Relaxed structures from a DFT study of InAs (F-43m) with Bi on 1.56% of the As sites (2.8×10²⁰ cm⁻³); periodic array of neutral dopants, at the undoped r2SCAN+rVV10 lattice

They can include metastable forms, forms that only their symmetry keeps from distorting, and reference structures, such as a clean host or a free molecule. Many lattices were held, and may come from another functional.

A doped cell (63 As, 1 Bi and 64 In atoms), relaxed in r2SCAN on the undoped crystal's lattice:
128
Lattice="0 12.1647 12.1647 12.1647 0 12.1647 12.1647 12.1647 0" pbc="T T T"
In 0.003 0.003 0.005
In 3.038 3.038 0.005
In 6.083 6.083 0
In 9.123 9.123 0
As 1.521 1.521 1.525
As 4.562 4.562 1.52
As 7.603 7.603 1.521
As 10.644 10.644 1.52
In 6.081 3.044 3.043
In 3.044 6.081 3.043
In 9.123 6.083 3.041
In 6.083 9.123 3.041
In 12.161 9.125 3.043
In 9.125 12.161 3.043
As 4.562 1.521 4.562
As 1.521 4.562 4.562
As 7.603 4.562 4.561
As 4.562 7.603 4.561
As 10.644 7.603 4.561
As 7.603 10.644 4.561
As 13.685 10.644 4.562
As 10.644 13.685 4.562
In 3.041 3.041 6.083
In 9.118 3.038 6.085
In 6.081 6.081 6.079
In 12.168 6.087 6.085
In 3.038 9.118 6.085
In 9.125 9.125 6.079
In 6.087 12.168 6.085
In 12.165 12.165 6.083
As 7.599 1.521 7.603
As 4.562 4.562 7.603
As 10.609 4.597 7.599
As 1.521 7.599 7.603
As 7.603 7.603 7.592
As 13.685 7.607 7.603
As 4.597 10.609 7.599
As 10.644 10.644 7.603
As 16.727 10.644 7.603
As 7.607 13.685 7.603
As 13.685 13.685 7.603
As 10.644 16.727 7.603
In 9.118 0.003 9.121
In 6.082 3.044 9.126
In 3.044 6.082 9.126
In 9.104 6.101 9.125
In 15.203 6.087 9.121
In 0.003 9.118 9.121
In 6.101 9.104 9.125
In 12.162 9.123 9.126
In 18.245 9.125 9.127
In 9.123 12.162 9.126
In 15.206 12.165 9.123
In 6.087 15.203 9.121
In 12.165 15.206 9.123
In 9.125 18.245 9.127
In 12.059 3.147 9.229
In 3.147 12.059 9.229
As 7.603 4.564 10.646
As 4.564 7.603 10.646
As 10.642 7.603 10.646
As 16.727 7.603 10.644
As 7.603 10.642 10.646
As 13.685 10.644 10.644
As 19.768 10.644 10.644
As 10.644 13.685 10.644
As 16.727 13.685 10.644
As 7.603 16.727 10.644
As 13.685 16.727 10.644
As 10.644 19.768 10.644
As 10.609 1.516 10.679
As 13.69 4.597 10.679
As 1.516 10.609 10.679
As 4.597 13.69 10.679
In 6.082 6.082 12.165
In 12.163 6.101 12.184
In 9.123 9.123 12.165
In 15.209 9.125 12.163
In 6.101 12.163 12.184
In 12.162 12.162 12.165
In 18.245 12.161 12.163
In 9.125 15.209 12.163
In 15.209 15.209 12.165
In 21.269 15.207 12.184
In 12.161 18.245 12.163
In 15.207 21.269 12.184
As 10.642 4.564 13.685
As 7.603 7.603 13.685
As 13.696 7.603 13.685
As 4.564 10.642 13.685
As 10.642 10.642 13.686
As 16.727 10.644 13.685
As 7.603 13.696 13.685
As 13.685 13.685 13.681
As 19.768 13.675 13.685
As 10.644 16.727 13.685
As 16.729 16.729 13.686
As 13.675 19.768 13.685
In 12.162 3.044 15.206
In 9.123 6.082 15.206
In 6.082 9.123 15.206
In 12.163 9.104 15.187
In 3.044 12.162 15.206
In 9.104 12.163 15.187
In 15.203 12.168 15.201
In 12.168 15.203 15.201
In 18.266 15.207 15.187
In 15.207 18.266 15.187
As 10.642 7.603 16.724
As 7.603 10.642 16.724
As 13.69 10.609 16.692
As 10.609 13.69 16.692
As 16.761 13.681 16.692
As 19.767 16.729 16.724
As 13.681 16.761 16.692
As 16.729 19.767 16.724
In 12.059 12.059 18.141
In 15.311 15.311 18.141
In 12.162 6.082 18.244
In 6.082 12.162 18.244
In 21.288 15.209 18.244
In 18.266 18.266 18.245
In 15.209 21.288 18.244
In 21.269 21.269 18.245
As 10.609 10.609 19.772
Bi 13.685 13.685 19.768
As 16.761 16.761 19.772
As 19.768 19.768 19.778
